Relaxed structures: Ge7Si5C2

One point defect at a time was put into Ge7Si5C2: Si vacancy (next to 4 Ge); Ge vacancy (site 7 of 7); C interstitial. The perfect cell has 42 atoms. Its lattice was held, and the atoms relaxed.

A neutral Si vacancy (next to 4 Ge) in Ge7Si5C2 (R3m), 42-atom cell, relaxed in r2SCAN:
41
Lattice="0 -6.4746 0 -5.6071 3.2373 0 0 2.1582 -21.5887" pbc="T T T"
Ge -1.869 -1.033 -21.275
Ge -3.687 2.12 -21.332
Ge -0.051 2.12 -21.332
Si -3.162 2.008 -19.023
Si -0.576 2.008 -19.023
Si -1.869 -0.903 -18.866
C -1.869 -3.149 -18.385
C -3.292 0.263 -18.291
C -0.446 0.263 -18.291
Ge -3.754 0.165 -16.461
Ge -5.591 3.403 -16.461
Ge -1.869 -3.487 -16.369
Si -3.63 -2.051 -15.554
Si -0.108 -2.051 -15.554
Ge -1.869 0.99 -13.635
Ge -3.737 -2.17 -13.169
Ge -0.001 -2.17 -13.169
Ge -0.125 -4.41 -12.323
Ge -1.869 -1 -12.257
Ge -3.613 2.065 -12.323
Ge -0.035 -4.36 -9.839
Ge -1.869 -1.084 -9.816
Ge -3.703 2.114 -9.839
C -1.869 -3.282 -9.211
C -3.717 -0.023 -9.221
C -0.021 -0.023 -9.221
Ge -1.869 -3.265 -7.209
Ge -3.734 -0.027 -7.219
Ge -0.004 -0.027 -7.219
Si -3.748 -2.189 -6.303
Si -5.597 1.049 -6.303
Si -1.869 1.059 -6.286
Si -3.76 -2.193 -3.948
Si -5.585 1.044 -3.948
Si -1.869 1.074 -3.932
Si -1.869 -1.113 -3.189
Si -5.605 -1.099 -3.058
Si -3.74 2.138 -3.058
Ge -1.869 -1.109 -0.818
Ge -0.013 -4.321 -0.635
Ge -3.725 2.154 -0.635

A neutral Si vacancy (next to 4 Ge) in Ge7Si5C2 (R3m), 42-atom cell, relaxed in PBEsol:
41
Lattice="0 -6.4485 0 -5.5845 3.2242 0 0 2.1495 -21.6171" pbc="T T T"
Ge -1.862 -1.015 -21.261
Ge -3.663 2.109 -21.331
Ge -0.06 2.109 -21.331
Si -3.189 2.036 -19.002
Si -0.534 2.036 -19.002
Si -1.862 -0.916 -18.84
C -1.862 -3.108 -18.398
C -3.273 0.277 -18.281
C -0.45 0.277 -18.281
Ge -1.862 -3.495 -16.382
Ge -3.673 0.248 -16.409
Ge -0.05 0.248 -16.409
Si -3.6 -2.015 -15.561
Si -0.123 -2.015 -15.561
Ge -1.862 0.954 -13.83
Ge -3.716 -2.175 -13.185
Ge -0.007 -2.175 -13.185
Ge -0.171 -4.435 -12.368
Ge -3.552 2.013 -12.368
Ge -1.862 -0.952 -12.28
Ge -0.043 -4.363 -9.869
Ge -3.68 2.086 -9.869
Ge -1.862 -1.09 -9.839
C -3.703 -0.041 -9.257
C -0.02 -0.041 -9.257
C -1.862 -3.279 -9.246
Ge -3.721 -0.042 -7.257
Ge -0.002 -0.042 -7.257
Ge -1.862 -3.263 -7.245
Si -3.735 -2.193 -6.317
Si -5.573 1.031 -6.317
Si -1.862 1.042 -6.306
Si -3.751 -2.196 -3.964
Si -5.557 1.028 -3.964
Si -1.862 1.064 -3.95
Si -1.862 -1.119 -3.206
Si -5.584 -1.103 -3.055
Si -3.724 2.122 -3.055
Ge -1.862 -1.106 -0.833
Ge -0.016 -4.299 -0.632
Ge -3.707 2.15 -0.632

A neutral Ge vacancy (site 7 of 7) in Ge7Si5C2 (R3m), 42-atom cell, relaxed in r2SCAN (doubtful: the result may have an error that comes from the set-up or the analysis):
41
Lattice="0 -6.4746 0 -5.6071 3.2373 0 0 2.1582 -21.5887" pbc="T T T"
Ge -5.599 -1.086 -21.318
Ge -1.869 -1.079 -21.317
Ge -3.746 2.152 -21.318
Si -0.06 -4.248 -18.924
Si -1.869 -1.241 -18.921
Si -3.678 2.227 -18.924
C -1.869 -3.25 -18.704
C -3.813 0.006 -18.398
C -5.532 3.244 -18.398
Ge -3.789 0.007 -16.393
Ge -5.556 3.244 -16.393
Si -3.248 -2.349 -15.621
Si -0.49 -2.349 -15.621
Si -1.869 1.476 -15.645
Ge -3.707 -2.156 -13.254
Ge -0.031 -2.156 -13.254
Ge -1.869 1.091 -13.261
Ge -5.603 -1.078 -12.264
Ge -3.742 2.159 -12.264
Ge -1.869 -1.068 -12.225
Ge -5.593 -1.087 -9.805
Ge -1.869 -1.061 -9.788
Ge -3.752 2.151 -9.805
C -1.869 -3.237 -9.207
C -3.739 0.001 -9.186
C -5.606 3.238 -9.186
Ge -1.869 -3.239 -7.205
Ge -3.741 0.001 -7.189
Ge -5.605 3.238 -7.189
Si -3.734 -2.159 -6.283
Si -0.004 -2.159 -6.283
Si -1.869 1.08 -6.286
Si -3.736 -2.16 -3.936
Si -0.002 -2.16 -3.936
Si -1.869 1.076 -3.941
Si -0.001 -4.319 -3.104
Si -1.869 -1.08 -3.096
Si -3.737 2.155 -3.104
Ge -0.007 -4.326 -0.717
Ge -1.869 -1.072 -0.707
Ge -3.731 2.149 -0.717

A neutral Ge vacancy (site 7 of 7) in Ge7Si5C2 (R3m), 42-atom cell, relaxed in PBEsol (doubtful: the result may have an error that comes from the set-up or the analysis):
41
Lattice="0 -6.4485 0 -5.5845 3.2242 0 0 2.1495 -21.6171" pbc="T T T"
Ge -5.578 -1.079 -21.3
Ge -1.862 -1.067 -21.302
Ge -3.73 2.145 -21.3
Si -0.088 -4.251 -18.899
Si -1.862 -1.172 -18.9
Si -3.635 2.197 -18.899
C -1.862 -3.225 -18.668
C -3.72 -0.001 -18.408
C -0.003 -0.001 -18.408
Ge -3.72 0 -16.397
Ge -0.003 0 -16.397
Si -3.23 -2.438 -15.704
Si -0.493 -2.438 -15.704
Si -1.862 1.657 -15.705
Ge -3.703 -2.162 -13.332
Ge -0.02 -2.162 -13.332
Ge -1.862 1.1 -13.334
Ge -5.579 -1.078 -12.274
Ge -1.862 -1.067 -12.276
Ge -3.728 2.146 -12.274
Ge -5.568 -1.084 -9.815
Ge -1.862 -1.056 -9.815
Ge -3.739 2.14 -9.815
C -1.862 -3.223 -9.237
C -3.724 0 -9.209
C -5.584 3.224 -9.209
Ge -1.862 -3.223 -7.237
Ge -3.724 0 -7.215
Ge -5.584 3.224 -7.215
Si -3.719 -2.152 -6.287
Si -0.004 -2.152 -6.287
Si -1.862 1.079 -6.293
Si -3.721 -2.151 -3.942
Si -0.002 -2.151 -3.942
Si -1.862 1.077 -3.95
Si -0.001 -4.301 -3.094
Si -1.862 -1.071 -3.095
Si -3.722 2.147 -3.094
Ge -0.008 -4.305 -0.706
Ge -1.862 -1.064 -0.707
Ge -3.715 2.143 -0.706

A neutral C interstitial in Ge7Si5C2 (R3m), 42-atom cell, relaxed in r2SCAN:
43
Lattice="0 -6.4746 0 -5.6071 3.2373 0 -0.0001 2.1582 -21.5887" pbc="T T T"
Ge -1.91 -1.097 -21.368
Ge -3.763 2.145 -21.377
Ge -0.024 2.146 -21.379
Si -5.603 -1.084 -19.007
Si -1.882 -1.082 -19.002
Si -3.731 2.163 -19.005
C -1.858 -3.232 -18.477
C -3.723 -0.004 -18.464
C -5.596 3.251 -18.468
Ge -1.836 -3.223 -16.465
Ge -5.578 3.256 -16.451
Ge -3.706 0.01 -16.447
Si -3.694 -2.152 -15.567
Si -5.573 1.096 -15.574
Si -1.838 1.105 -15.565
Ge -3.649 -2.147 -13.193
Ge -5.522 1.119 -13.203
Ge -1.806 1.131 -13.189
Ge -5.511 -1.047 -12.283
Ge -1.785 -1.032 -12.275
Ge -3.671 2.186 -12.202
Ge -5.289 -1.037 -9.859
Ge -1.66 -0.841 -9.848
Ge -3.909 2.047 -9.752
C -1.33 -2.934 -9.497
C -3.644 -0.018 -9.213
C -5.563 3.321 -9.215
C -2.398 -3.528 -8.927
Ge -3.792 -0.046 -7.211
Ge -0.07 -0.008 -7.211
Ge -2.057 -3.323 -6.989
Si -0.09 -2.199 -6.374
Si -3.886 -2.151 -6.209
Si -1.946 0.972 -6.225
Si -0.069 -2.191 -3.999
Si -3.821 -2.173 -3.885
Si -1.928 1.029 -3.897
Si -0.076 -4.322 -3.09
Si -1.917 -1.127 -3.095
Si -3.814 2.119 -3.128
Ge -0.039 -4.321 -0.712
Ge -1.894 -1.103 -0.716
Ge -3.775 2.138 -0.741

A neutral C interstitial in Ge7Si5C2 (R3m), 42-atom cell, relaxed in PBEsol:
43
Lattice="0 -6.4485 0 -5.5845 3.2242 0 -0.0001 2.1495 -21.6171" pbc="T T T"
Ge -1.91 -1.099 -21.373
Ge -3.749 2.134 -21.386
Ge -0.024 2.135 -21.388
Si -5.582 -1.077 -19.015
Si -1.875 -1.079 -19.008
Si -3.719 2.152 -19.012
C -1.849 -3.217 -18.514
C -3.712 -0.002 -18.498
C -5.577 3.236 -18.505
Ge -1.823 -3.205 -16.509
Ge -3.689 0.016 -16.487
Ge -5.553 3.246 -16.492
Si -3.675 -2.14 -15.593
Si -5.547 1.097 -15.591
Si -1.827 1.108 -15.591
Ge -3.63 -2.133 -13.227
Ge -5.491 1.127 -13.226
Ge -1.798 1.142 -13.225
Ge -5.485 -1.036 -12.286
Ge -1.777 -1.014 -12.284
Ge -3.648 2.19 -12.192
Ge -5.273 -1.024 -9.86
Ge -1.659 -0.836 -9.858
Ge -3.893 2.049 -9.741
C -1.305 -2.905 -9.521
C -3.609 -0.027 -9.229
C -5.548 3.333 -9.229
C -2.366 -3.508 -8.921
Ge -3.774 -0.06 -7.234
Ge -0.078 -0.011 -7.234
Ge -2.061 -3.333 -6.99
Si -0.095 -2.202 -6.405
Si -3.884 -2.15 -6.205
Si -1.944 0.943 -6.211
Si -0.072 -2.19 -4.035
Si -3.81 -2.168 -3.887
Si -1.922 1.012 -3.892
Si -0.08 -4.301 -3.093
Si -1.904 -1.139 -3.096
Si -3.808 2.101 -3.139
Ge -3.764 2.125 -0.756
Ge -0.043 -4.304 -0.719
Ge -1.887 -1.106 -0.722
